Relaxed structures: BiSb3Se2Te4

In BiSb3Se2Te4, every Sb atom was replaced by Sc, Ga, As or In. Each began in the structure of BiSb3Se2Te4, and the atoms and the lattice relaxed within its symmetry.

BiSb3Se2Te4 (R3m), relaxed in rev-vdW-DF2 (VASP):
{"group": "R3m", "cell": {"a": 4.258, "c": 59.677}, "sites": [["Bi", "3a", 0, 0, 0.1987], ["Sb", "3a", 0, 0, 0.2974], ["Sb", "3a", 0, 0, 0.6983], ["Sb", "3a", 0, 0, 0.8039], ["Se", "3a", 0, 0, 0.5001], ["Se", "3a", 0, 0, 0.6062], ["Te", "3a", 0, 0, 0.108], ["Te", "3a", 0, 0, 0.3943], ["Te", "3a", 0, 0, 0.8956], ["Te", "3a", 0, 0, 0.9976]]}

BiGa3Se2Te4 (R3m), held on the lattice of BiSb3Se2Te4, relaxed in rev-vdW-DF2 (VASP):
{"group": "R3m", "cell": {"a": 4.258, "c": 59.637}, "sites": [["Bi", "3a", 0, 0, 0.1857], ["Ga", "3a", 0, 0, 0.3105], ["Ga", "3a", 0, 0, 0.7054], ["Ga", "3a", 0, 0, 0.7931], ["Se", "3a", 0, 0, 0.4866], ["Se", "3a", 0, 0, 0.6257], ["Te", "3a", 0, 0, 0.0106], ["Te", "3a", 0, 0, 0.1034], ["Te", "3a", 0, 0, 0.3965], ["Te", "3a", 0, 0, 0.8826]]}
